Relaxed structures: CdZn9

Hydrostatic pressure was applied to CdZn9. The atoms and the lattice relaxed at each pressure.

CdZn9 (Amm2), at 2.5 GPa, relaxed in r2SCAN (VASP):
{"group": "Amm2", "cell": {"a": 4.415, "b": 2.751, "c": 23.977}, "sites": [["Cd", "2a", 0, 0, 0.732], ["Zn", "2a", 0, 0, 0.127], ["Zn", "2a", 0, 0, 0.3404], ["Zn", "2a", 0, 0, 0.5316], ["Zn", "2a", 0, 0, 0.9359], ["Zn", "2b", 0.5, 0, 0.0627], ["Zn", "2b", 0.5, 0, 0.2743], ["Zn", "2b", 0.5, 0, 0.4665], ["Zn", "2b", 0.5, 0, 0.6595], ["Zn", "2b", 0.5, 0, 0.8701]]}

CdZn9 (Amm2), at 2.5 GPa, relaxed in PBEsol (Quantum ESPRESSO):
{"group": "Amm2", "cell": {"a": 4.393, "b": 2.735, "c": 23.742}, "sites": [["Cd", "2a", 0, 0, 0.732], ["Zn", "2a", 0, 0, 0.1272], ["Zn", "2a", 0, 0, 0.3398], ["Zn", "2a", 0, 0, 0.5317], ["Zn", "2a", 0, 0, 0.9356], ["Zn", "2b", 0.5, 0, 0.0634], ["Zn", "2b", 0.5, 0, 0.2736], ["Zn", "2b", 0.5, 0, 0.4666], ["Zn", "2b", 0.5, 0, 0.6604], ["Zn", "2b", 0.5, 0, 0.8697]]}

CdZn9 (Amm2), at 5 GPa, relaxed in r2SCAN (VASP):
{"group": "Amm2", "cell": {"a": 4.574, "b": 2.693, "c": 23.116}, "sites": [["Cd", "2a", 0, 0, 0.7327], ["Zn", "2a", 0, 0, 0.1267], ["Zn", "2a", 0, 0, 0.34], ["Zn", "2a", 0, 0, 0.5313], ["Zn", "2a", 0, 0, 0.9357], ["Zn", "2b", 0.5, 0, 0.0637], ["Zn", "2b", 0.5, 0, 0.2717], ["Zn", "2b", 0.5, 0, 0.4666], ["Zn", "2b", 0.5, 0, 0.6622], ["Zn", "2b", 0.5, 0, 0.8695]]}

CdZn9 (Amm2), at 5 GPa, relaxed in PBEsol (Quantum ESPRESSO):
{"group": "Amm2", "cell": {"a": 4.538, "b": 2.676, "c": 22.953}, "sites": [["Cd", "2a", 0, 0, 0.2675], ["Zn", "2a", 0, 0, 0.0643], ["Zn", "2a", 0, 0, 0.4687], ["Zn", "2a", 0, 0, 0.6601], ["Zn", "2a", 0, 0, 0.8732], ["Zn", "2b", 0.5, 0, 0.1304], ["Zn", "2b", 0.5, 0, 0.3379], ["Zn", "2b", 0.5, 0, 0.5332], ["Zn", "2b", 0.5, 0, 0.7284], ["Zn", "2b", 0.5, 0, 0.9362]]}

CdZn9 (Amm2), at 7.5 GPa, relaxed in r2SCAN (VASP):
{"group": "Amm2", "cell": {"a": 4.364, "b": 2.709, "c": 23.551}, "sites": [["Cd", "2a", 0, 0, 0.7321], ["Zn", "2a", 0, 0, 0.127], ["Zn", "2a", 0, 0, 0.3399], ["Zn", "2a", 0, 0, 0.5316], ["Zn", "2a", 0, 0, 0.9357], ["Zn", "2b", 0.5, 0, 0.0633], ["Zn", "2b", 0.5, 0, 0.2734], ["Zn", "2b", 0.5, 0, 0.4667], ["Zn", "2b", 0.5, 0, 0.6604], ["Zn", "2b", 0.5, 0, 0.8698]]}

CdZn9 (Amm2), at 7.5 GPa, relaxed in PBEsol (Quantum ESPRESSO):
{"group": "Amm2", "cell": {"a": 4.447, "b": 2.668, "c": 23.001}, "sites": [["Cd", "2a", 0, 0, 0.2676], ["Zn", "2a", 0, 0, 0.0644], ["Zn", "2a", 0, 0, 0.4685], ["Zn", "2a", 0, 0, 0.6604], ["Zn", "2a", 0, 0, 0.8729], ["Zn", "2b", 0.5, 0, 0.1306], ["Zn", "2b", 0.5, 0, 0.3381], ["Zn", "2b", 0.5, 0, 0.5333], ["Zn", "2b", 0.5, 0, 0.7282], ["Zn", "2b", 0.5, 0, 0.9361]]}

CdZn9 (Amm2), at 10 GPa, relaxed in r2SCAN (VASP):
{"group": "Amm2", "cell": {"a": 4.343, "b": 2.691, "c": 23.365}, "sites": [["Cd", "2a", 0, 0, 0.7321], ["Zn", "2a", 0, 0, 0.1271], ["Zn", "2a", 0, 0, 0.3397], ["Zn", "2a", 0, 0, 0.5316], ["Zn", "2a", 0, 0, 0.9356], ["Zn", "2b", 0.5, 0, 0.0635], ["Zn", "2b", 0.5, 0, 0.2731], ["Zn", "2b", 0.5, 0, 0.4667], ["Zn", "2b", 0.5, 0, 0.6608], ["Zn", "2b", 0.5, 0, 0.8697]]}

CdZn9 (Amm2), at 10 GPa, relaxed in PBEsol (Quantum ESPRESSO):
{"group": "Amm2", "cell": {"a": 4.315, "b": 2.674, "c": 23.211}, "sites": [["Cd", "2a", 0, 0, 0.2679], ["Zn", "2a", 0, 0, 0.0646], ["Zn", "2a", 0, 0, 0.4683], ["Zn", "2a", 0, 0, 0.6606], ["Zn", "2a", 0, 0, 0.8726], ["Zn", "2b", 0.5, 0, 0.1304], ["Zn", "2b", 0.5, 0, 0.3389], ["Zn", "2b", 0.5, 0, 0.5334], ["Zn", "2b", 0.5, 0, 0.7271], ["Zn", "2b", 0.5, 0, 0.9364]]}
